Crystal record: SrV2O5 (Pmmn)

The starting structure is a calculated one from the Open Quantum Materials Database.

Method
We optimised the atoms and lattice with plane-wave PBEsol in our DFT code, keeping the symmetry. We then ran LDA+U (VASP; U = 3.1 eV on V d) on the result. For comparison we relaxed it with the hybrid HSE06 (our DFT code).

Computing times, on virtual CPUs of a shared AMD EPYC server
Method | k-points | One run
PBEsol (our DFT code) | 8×3×6 | 1.8 min on 1 CPU
LDA+U (VASP) | 8×3×6 | not given
r2SCAN (our DFT code) | 8×3×6 | 88 s on 2 CPUs
TASK (VASP) | 8×3×6 | not given
HSE06 (our DFT code) | 8×3×6 | 75 s on 12 CPUs
HISS (our DFT code) | 8×3×6 | 1.7 min on 8 CPUs
PBEsol+DMFT (w2dynamics) | 10×8×4 | not given
One run is the wall time to compute the 16-atom cell from scratch, at fixed geometry with those k-points, plus any analysis of its bands, orbitals and charges, which differs between methods. DMFT's k-points and times are for primitive cells, which can have fewer atoms, and one run covers its bands and all the iterations of its loop.

Bulk SrV2O5 was computed with one antiparallel order, which can lower its symmetry. At its relaxed geometry under PBEsol, the parallel order ends about 45 meV per magnetic atom higher, and no other order was tried.

Properties
Property | Method and value
Band gap (eV) | PBEsol gives 0.43, HSE06 gives 3.33, LDA+U gives 1.57
Formation energy (eV/atom) | PBEsol gives −2.666, HSE06 gives −2.879
Volume per atom (Å³) | PBEsol gives 13.01, HSE06 gives 13.49
Bulk modulus (GPa) | PBEsol gives 68

In PBEsol the gap is nearly direct; the valence edge is mainly V d; the conduction edge is mainly V d. The hybrid HISS in our DFT code disagrees on the band gap, giving 4.63 eV. Dynamical mean-field theory (PBEsol+DMFT in w2dynamics; U = 5.8 eV and J = 0.64 eV on V d; a static U of 8 eV on O p) describes the paramagnet at 600 K. Such results depend on U and J, and a gap is typically 0.6 eV off. The paramagnet is an insulator, whose states are 85% V d just below the gap and 84% just above. It has a gap of about 0.6 eV and unscreened d moments of up to 1.0 μB.

Stability
At 0 K, PBEsol finds no imaginary vibration at the zone centre.

Structure
The crystal is orthorhombic (Pmmn). Its primitive cell in extended XYZ format, in Å:
16
Lattice="3.6818 0 0 0 11.1655 -0.0002 0 0 5.0644" pbc="T T T"
O 1.841 11.165 2.753
O 0 5.583 2.311
O 1.841 3.604 2.477
O 0 1.979 2.587
O 1.841 7.561 2.477
O 0 9.187 2.587
O 1.841 9.682 0.358
O 0 7.066 4.706
O 1.841 1.483 0.359
O 0 4.1 4.706
V 1.841 9.448 1.996
V 0 7.3 3.068
V 1.841 1.718 1.996
V 0 3.865 3.068
Sr 1.841 5.583 0.655
Sr 0 11.165 4.409